Relaxed structures: Ga4NPAs2

One point defect at a time was put into Ga4NPAs2: As-on-Ga antisite (next to 2 As and 2 P); Ga vacancy (next to 2 N); As vacancy. The perfect cell has 32 atoms. Its lattice was held, and the atoms relaxed.

Ga4NPAs2 (Amm2), relaxed in r2SCAN+D4:
{"group": "Amm2", "cell": {"a": 3.752, "b": 7.522, "c": 10.624}, "sites": [["As", "4d", 0, 0.2488, 0.6257], ["Ga", "2a", 0, 0, 0.476], ["Ga", "2a", 0, 0, 0.9958], ["Ga", "4e", 0.5, 0.2232, 0.2656], ["N", "2b", 0.5, 0, 0.373], ["P", "2b", 0.5, 0, 0.8726]]}

A neutral As-on-Ga antisite (next to 2 As and 2 P) in Ga4NPAs2 (Amm2), 32-atom cell, relaxed in r2SCAN:
{"group": "Imm2", "cell": {"a": 7.545, "b": 15.094, "c": 10.672}, "sites": [["As", "2a", 0, 0, 0.9956], ["As", "4c", 0.232, 0.5, 0.3724], ["As", "4c", 0.2483, 0, 0.3685], ["As", "8e", 0.2403, 0.2508, 0.3743], ["Ga", "2a", 0, 0, 0.5232], ["Ga", "2b", 0, 0.5, 0.5587], ["Ga", "2b", 0, 0.5, 0.9989], ["Ga", "4d", 0, 0.2434, 0.5317], ["Ga", "4d", 0, 0.252, 0.9966], ["Ga", "8e", 0.2162, 0.3715, 0.7343], ["Ga", "8e", 0.22, 0.125, 0.7324], ["N", "4d", 0, 0.1203, 0.6249], ["N", "4d", 0, 0.351, 0.6352], ["P", "4d", 0, 0.1243, 0.1239], ["P", "4d", 0, 0.376, 0.1265]]}

A neutral As-on-Ga antisite (next to 2 As and 2 P) in Ga4NPAs2 (Amm2), 32-atom cell, relaxed in PBEsol:
{"group": "Imm2", "cell": {"a": 7.536, "b": 15.043, "c": 10.655}, "sites": [["As", "2a", 0, 0, 0.0053], ["As", "4c", 0.2277, 0.5, 0.6273], ["As", "4c", 0.2464, 0, 0.6303], ["As", "8e", 0.2396, 0.2508, 0.6262], ["Ga", "2a", 0, 0, 0.4746], ["Ga", "2b", 0, 0.5, 0.001], ["Ga", "2b", 0, 0.5, 0.4419], ["Ga", "4d", 0, 0.2447, 0.4676], ["Ga", "4d", 0, 0.2521, 0.0034], ["Ga", "8e", 0.2177, 0.3725, 0.2657], ["Ga", "8e", 0.22, 0.125, 0.2678], ["N", "4d", 0, 0.1209, 0.3748], ["N", "4d", 0, 0.3567, 0.3675], ["P", "4d", 0, 0.1244, 0.8757], ["P", "4d", 0, 0.3761, 0.8727]]}

A neutral As-on-Ga antisite (next to 2 As and 2 P) in Ga4NPAs2 (Amm2), 32-atom cell, relaxed in r2SCAN+D4:
{"group": "Imm2", "cell": {"a": 7.522, "b": 15.008, "c": 10.624}, "sites": [["As", "2a", 0, 0, 0.0046], ["As", "4c", 0.2307, 0.5, 0.627], ["As", "4c", 0.2477, 0, 0.6311], ["As", "8e", 0.2401, 0.2507, 0.6258], ["Ga", "2a", 0, 0, 0.4763], ["Ga", "2b", 0, 0.5, 0.0012], ["Ga", "2b", 0, 0.5, 0.4412], ["Ga", "4d", 0, 0.2433, 0.4685], ["Ga", "4d", 0, 0.252, 0.0034], ["Ga", "8e", 0.2166, 0.3718, 0.266], ["Ga", "8e", 0.2202, 0.125, 0.2675], ["N", "4d", 0, 0.1202, 0.375], ["N", "4d", 0, 0.3517, 0.3655], ["P", "4d", 0, 0.1243, 0.8759], ["P", "4d", 0, 0.376, 0.8731]]}

A neutral Ga vacancy (next to 2 N) in Ga4NPAs2 (Amm2), 32-atom cell, relaxed in r2SCAN (doubtful: the result may have an error that comes from the set-up or the analysis):
{"group": "Imm2", "cell": {"a": 7.545, "b": 15.094, "c": 10.672}, "sites": [["As", "4c", 0.2228, 0, 0.38], ["As", "4c", 0.2497, 0.5, 0.3644], ["As", "8e", 0.2393, 0.2463, 0.3763], ["Ga", "2a", 0, 0, 0.9976], ["Ga", "2b", 0, 0.5, 0.52], ["Ga", "2b", 0, 0.5, 0.9956], ["Ga", "4d", 0, 0.2495, 0.9988], ["Ga", "4d", 0, 0.2585, 0.5352], ["Ga", "8e", 0.2173, 0.1316, 0.7307], ["Ga", "8e", 0.2208, 0.3815, 0.7339], ["N", "4d", 0, 0.1602, 0.6484], ["N", "4d", 0, 0.3819, 0.6246], ["P", "4d", 0, 0.1244, 0.1233], ["P", "4d", 0, 0.3743, 0.1239]]}

A neutral Ga vacancy (next to 2 N) in Ga4NPAs2 (Amm2), 32-atom cell, relaxed in PBEsol (doubtful: the result may have an error that comes from the set-up or the analysis):
{"group": "Imm2", "cell": {"a": 7.536, "b": 15.043, "c": 10.655}, "sites": [["As", "4c", 0.2161, 0, 0.6172], ["As", "4c", 0.2486, 0.5, 0.6358], ["As", "8e", 0.2378, 0.2463, 0.624], ["Ga", "2a", 0, 0, 0.0026], ["Ga", "2b", 0, 0.5, 0.0077], ["Ga", "2b", 0, 0.5, 0.4793], ["Ga", "4d", 0, 0.2495, 0.0018], ["Ga", "4d", 0, 0.2594, 0.4637], ["Ga", "8e", 0.2177, 0.1316, 0.2702], ["Ga", "8e", 0.2209, 0.3824, 0.2656], ["N", "4d", 0, 0.1597, 0.3525], ["N", "4d", 0, 0.3826, 0.3747], ["P", "4d", 0, 0.1245, 0.8762], ["P", "4d", 0, 0.3749, 0.8767]]}

A neutral Ga vacancy (next to 2 N) in Ga4NPAs2 (Amm2), 32-atom cell, relaxed in r2SCAN+D4 (doubtful: the result may have an error that comes from the set-up or the analysis):
{"group": "Imm2", "cell": {"a": 7.522, "b": 15.008, "c": 10.624}, "sites": [["As", "4c", 0.2191, 0, 0.6172], ["As", "4c", 0.2491, 0.5, 0.6357], ["As", "8e", 0.239, 0.2467, 0.6241], ["Ga", "2a", 0, 0, 0.0027], ["Ga", "2b", 0, 0.5, 0.0063], ["Ga", "2b", 0, 0.5, 0.4797], ["Ga", "4d", 0, 0.2491, 0.0012], ["Ga", "4d", 0, 0.259, 0.4648], ["Ga", "8e", 0.2173, 0.1312, 0.2705], ["Ga", "8e", 0.2212, 0.3821, 0.2651], ["N", "4d", 0, 0.1595, 0.3531], ["N", "4d", 0, 0.3824, 0.3747], ["P", "4d", 0, 0.1242, 0.8761], ["P", "4d", 0, 0.3745, 0.8765]]}

A neutral As vacancy in Ga4NPAs2 (Amm2), 32-atom cell, relaxed in r2SCAN:
31
Lattice="0 -7.545 0 7.5469 -3.7725 5.3362 -7.5469 3.7725 5.3362" pbc="T T T"
As 0 -5.67 1.388
As 0 -1.914 1.369
Ga -1.929 -1.664 2.823
Ga 1.929 -1.664 2.823
Ga -1.913 -5.802 2.916
Ga 1.913 -5.802 2.916
N 2.03 -7.526 3.926
N -2.03 0.019 3.926
P -1.822 -3.664 4.104
P 1.822 -3.664 4.104
Ga 3.762 -7.557 5.031
Ga -3.762 -0.012 5.031
Ga 0 -0.184 5.074
Ga -3.822 -3.79 5.251
Ga 3.822 -3.79 5.251
Ga 0 -3.202 5.62
As 3.77 -5.694 6.645
As 0 -5.552 6.561
As -3.77 1.851 6.645
As -3.723 -1.882 6.677
As 3.723 -1.882 6.677
Ga -1.835 -5.505 8.113
Ga 1.835 -5.505 8.113
Ga -1.749 -2.234 8.128
Ga 1.749 -2.234 8.128
P 1.819 -7.622 9.24
P -1.819 -0.077 9.24
N -1.834 -3.853 9.31
N 1.834 -3.853 9.31
Ga 0 -3.817 10.43
Ga 0 -0.023 10.652

A neutral As vacancy in Ga4NPAs2 (Amm2), 32-atom cell, relaxed in PBEsol:
31
Lattice="0 -7.536 0 7.5217 -3.768 5.3276 -7.5217 3.768 5.3276" pbc="T T T"
As 0 -5.654 1.428
As 0 -1.913 1.371
Ga -1.937 -1.649 2.833
Ga 1.937 -1.649 2.833
Ga -1.945 -5.809 2.923
Ga 1.945 -5.809 2.923
N 2.074 -7.521 3.919
N -2.074 0.015 3.919
P -1.814 -3.662 4.104
P 1.814 -3.662 4.104
Ga 3.802 -7.556 4.99
Ga -3.802 -0.02 4.99
Ga 0 -0.26 5.066
Ga -3.822 -3.756 5.253
Ga 3.822 -3.756 5.253
Ga 0 -3.142 5.614
As 0 -5.544 6.49
As 3.754 -5.695 6.619
As -3.754 1.841 6.619
As -3.653 -1.851 6.694
As 3.653 -1.851 6.694
Ga -1.805 -5.498 8.098
Ga 1.805 -5.498 8.098
Ga -1.594 -2.246 8.091
Ga 1.594 -2.246 8.091
P 1.808 -7.615 9.217
P -1.808 -0.079 9.217
N -1.809 -3.864 9.305
N 1.809 -3.864 9.305
Ga 0 -3.832 10.416
Ga 0 -7.534 10.646

A neutral As vacancy in Ga4NPAs2 (Amm2), 32-atom cell, relaxed in r2SCAN+D4:
31
Lattice="0 -7.5224 0 7.5038 -3.7612 5.312 -7.5038 3.7612 5.312" pbc="T T T"
As 0 -5.651 1.385
As 0 -1.914 1.358
Ga -1.914 -1.659 2.813
Ga 1.914 -1.659 2.813
Ga -1.901 -5.78 2.911
Ga 1.901 -5.78 2.911
N 2.003 -7.504 3.918
N -2.003 0.019 3.918
P -1.806 -3.648 4.096
P 1.806 -3.648 4.096
Ga 3.75 -7.538 5.008
Ga 0 -0.175 5.043
Ga -3.75 -0.016 5.008
Ga -3.807 -3.776 5.226
Ga 3.807 -3.776 5.226
Ga 0 -3.149 5.616
As 0 -5.534 6.512
As 3.751 -5.679 6.613
As -3.751 1.844 6.613
As -3.695 -1.876 6.654
As 3.695 -1.876 6.654
Ga -1.821 -5.494 8.072
Ga 1.821 -5.494 8.072
Ga -1.7 -2.235 8.076
Ga 1.7 -2.235 8.076
P 1.805 -7.605 9.188
P -1.805 -0.083 9.188
N -1.822 -3.848 9.267
N 1.822 -3.848 9.267
Ga 0 -3.812 10.38
Ga 0 -0.022 10.605
